Relaxed structures: PtAu2

One point defect at a time was put into PtAu2: Pt vacancy; C interstitial; O interstitial. The perfect cell has 27 atoms. Its lattice was held, and the atoms relaxed.

PtAu2 (P-3m1), relaxed in PBEsol (VASP):
{"group": "P-3m1", "cell": {"a": 2.827, "c": 7.035}, "sites": [["Au", "2d", "1/3", "2/3", 0.6695], ["Pt", "1a", 0, 0, 0]]}

A neutral Pt vacancy in PtAu2 (P-3m1), 27-atom cell, relaxed in PBEsol (VASP):
{"group": "R-3m", "cell": {"a": 8.482, "c": 21.106}, "sites": [["Au", "18h", 0.1095, 0.219, 0.8942], ["Au", "18h", 0.1103, 0.5551, 0.224], ["Au", "18h", 0.1106, 0.2212, 0.2211], ["Pt", "6c", 0, 0, 0.3322], ["Pt", "18f", 0, 0.3347, 0]]}

A neutral C interstitial in PtAu2 (P-3m1), 27-atom cell, relaxed in PBEsol (VASP):
{"group": "R3m", "cell": {"a": 8.482, "c": 21.106}, "sites": [["Au", "3a", 0, 0, 0.3261], ["Au", "3a", 0, 0, 0.6586], ["Au", "3a", 0, 0, 0.9929], ["Au", "9b", 0.2197, 0.4394, 0.4361], ["Au", "9b", 0.2207, 0.1103, 0.105], ["Au", "9b", 0.2221, 0.4443, 0.1057], ["Au", "18c", 0.0003, 0.3336, 0.3262], ["C", "3a", 0, 0, 0.8445], ["Pt", "9b", 0.0944, 0.5472, 0.5506], ["Pt", "9b", 0.1094, 0.2188, 0.5491], ["Pt", "9b", 0.1107, 0.5553, 0.8826]]}

A neutral O interstitial in PtAu2 (P-3m1), 27-atom cell, relaxed in PBEsol (VASP):
{"group": "R3m", "cell": {"a": 8.482, "c": 21.106}, "sites": [["Au", "3a", 0, 0, 0.0087], ["Au", "3a", 0, 0, 0.3297], ["Au", "3a", 0, 0, 0.6774], ["Au", "9b", 0.1076, 0.5538, 0.8979], ["Au", "9b", 0.1107, 0.2215, 0.8965], ["Au", "9b", 0.1109, 0.2218, 0.5632], ["Au", "18c", 0.0007, 0.3335, 0.6765], ["O", "3a", 0, 0, 0.4307], ["Pt", "9b", 0.2043, 0.4086, 0.1213], ["Pt", "9b", 0.2176, 0.1088, 0.1211], ["Pt", "9b", 0.2206, 0.4411, 0.4536]]}
